Tetragonal MgZr3Ti2 from first principles

The starting structure is a calculated one from the Alexandria database (agm003435950).

How was it computed?
We optimised the atoms and lattice with plane-wave r2SCAN in our DFT code, keeping the symmetry. For comparison we relaxed it with the hybrid HSE06 (our DFT code).

Computing times, on virtual CPUs of a shared AMD EPYC server
Method | k-points | One run
r2SCAN (our DFT code) | 13×13×3 | 44 s on 1 CPU
r2SCAN-L (VASP) | 13×13×3 | not given
r2SCAN+SOC (our DFT code) | 13×13×3 | 96 s on 1 CPU
HSE06 (our DFT code) | 11×11×3 | 41 s on 6 CPUs
PBEsol+DMFT (w2dynamics) | 12×12×2 | not given
One run is the wall time to compute the 6-atom cell from scratch, at fixed geometry with those k-points, plus any analysis of its bands, orbitals and charges, which differs between methods. DMFT's k-points and times are for primitive cells, which can have fewer atoms, and one run covers its bands and all the iterations of its loop.

The plasma energy is the unscreened one, from the bands' slopes on the Fermi surface, which was sampled on a fine grid of its own, and not on the k-mesh. It is not the plasmon's energy, which is shifted by transitions between bands. Among metals that have been measured, Drude fits to optical data mostly come within 10% of such values for simple and noble metals. They are up to about 40% lower for transition metals and their compounds, and lower still for strongly correlated ones. The mean over directions is a root mean square. The resistivity is only the part that phonons cause in a perfect, ordered crystal, by the Boltzmann equation with harmonic phonons and no thermal expansion. In tests, half of 74 compounds measured 1.1 to 2 times r2SCAN's value, or 1.2 to 2.1 times PBEsol's, in part from their defects. A quarter measured more, carbides often several times as much, and a few about a third less than was computed. With a mean free path under about 3 nm a real metal's resistivity begins to saturate. That is left out, and may be why PBEsol puts titanium's and vanadium's about 25% high. Vanadium's is 60% high in r2SCAN, which makes its coupling too strong. The mean over directions is the inverse of the mean conductivity, and is near a polycrystal's value. HSE06 tends to make a metal's bands too wide and its moments too large, so a GGA is often nearer to measurement.

Where are the atoms?
The crystal is tetragonal (P4/mmm). Its primitive cell in extended XYZ format, in Å:
6
Lattice="3.0508 0 0 0 3.0508 0 0 0 13.7125" pbc="T T T"
Mg 0 0 0
Ti 0 0 4.667
Ti 0 0 9.045
Zr 1.525 1.525 6.856
Zr 1.525 1.525 2.601
Zr 1.525 1.525 11.111

What does the calculation predict?
Method | Formation energy (eV/atom) | Volume per atom (Å³) | Resistivity from phonons at 300 K (mean over directions), in μΩ cm | Drude plasma energy (mean over directions), in eV
r2SCAN | 0.027 | 21.27 | 70.1 | 3.61
HSE06 | 0.044 | 21.26 | n/a | n/a

It has no band gap in r2SCAN, and the states at the Fermi level are mainly Zr d and Ti d. It has none in HSE06 either. Dynamical mean-field theory (PBEsol+DMFT in w2dynamics; U = 3.7 eV and J = 0.57 eV on Ti d) describes the paramagnet at 600 K. Such results depend on U and J. The paramagnet is a Fermi liquid. It has a mass enhancement of 1.1 and no large unscreened d moment.

What is known of its stability?
At 0 K, r2SCAN finds no imaginary vibration in a supercell of 192 atoms. In r2SCAN it is unstable against its elements.